Relaxed structures: Pt7Si4

Hydrostatic pressure was applied to Pt7Si4. The atoms and the lattice relaxed at each pressure.

Pt7Si4 (Imm2), at 2 GPa, relaxed in PBEsol (VASP):
{"group": "Imm2", "cell": {"a": 3.725, "b": 11.952, "c": 7.114}, "sites": [["Pt", "2a", 0, 0, 0.7116], ["Pt", "4d", 0, 0.115, 0.1024], ["Pt", "4d", 0, 0.3275, 0.2943], ["Pt", "4d", 0, 0.3541, 0.895], ["Si", "2a", 0, 0, 0.3809], ["Si", "2b", 0, 0.5, 0.4651], ["Si", "4d", 0, 0.2243, 0.5966]]}

Pt7Si4 (Imm2), at 4 GPa, relaxed in PBEsol (VASP):
{"group": "Imm2", "cell": {"a": 3.721, "b": 11.901, "c": 7.094}, "sites": [["Pt", "2a", 0, 0, 0.7118], ["Pt", "4d", 0, 0.1153, 0.102], ["Pt", "4d", 0, 0.3275, 0.2945], ["Pt", "4d", 0, 0.3543, 0.8947], ["Si", "2a", 0, 0, 0.3808], ["Si", "2b", 0, 0.5, 0.4663], ["Si", "4d", 0, 0.2237, 0.5965]]}

Pt7Si4 (Imm2), at 8 GPa, relaxed in PBEsol (VASP):
{"group": "Imm2", "cell": {"a": 3.715, "b": 11.803, "c": 7.053}, "sites": [["Pt", "2a", 0, 0, 0.7123], ["Pt", "4d", 0, 0.1159, 0.1011], ["Pt", "4d", 0, 0.3275, 0.2947], ["Pt", "4d", 0, 0.3549, 0.894], ["Si", "2a", 0, 0, 0.3809], ["Si", "2b", 0, 0.5, 0.4688], ["Si", "4d", 0, 0.2226, 0.5963]]}
